Relaxed structures: YBi

One point defect at a time was put into YBi: Y vacancy; Bi vacancy; H interstitial. The perfect cell has 32 atoms. Its lattice was held, and the atoms relaxed.

A neutral Y vacancy in YBi (Fm-3m), 32-atom cell, relaxed in PBEsol:
{"group": "Im-3m", "cell": {"a": 12.475}, "sites": [["Bi", "8c", 0.25, 0.25, 0.25], ["Bi", "12d", 0, 0.25, 0.5], ["Bi", "12e", 0, 0, 0.2442], ["Y", "6b", 0, 0, 0.5], ["Y", "24h", 0, 0.2486, 0.2486]]}

A neutral Bi vacancy in YBi (Fm-3m), 32-atom cell, relaxed in PBEsol:
{"group": "Im-3m", "cell": {"a": 12.475}, "sites": [["Bi", "6b", 0, 0, 0.5], ["Bi", "24h", 0, 0.249, 0.249], ["Y", "8c", 0.25, 0.25, 0.25], ["Y", "12d", 0, 0.25, 0.5], ["Y", "12e", 0, 0, 0.2512]]}

A neutral H interstitial in YBi (Fm-3m), 32-atom cell, relaxed in PBEsol:
{"group": "I-43m", "cell": {"a": 12.475}, "sites": [["Bi", "8c", 0.1356, 0.1356, 0.8644], ["Bi", "24g", 0.1234, 0.1234, 0.368], ["H", "2a", 0, 0, 0], ["Y", "8c", 0.1125, 0.1125, 0.1125], ["Y", "24g", 0.118, 0.3738, 0.3738]]}
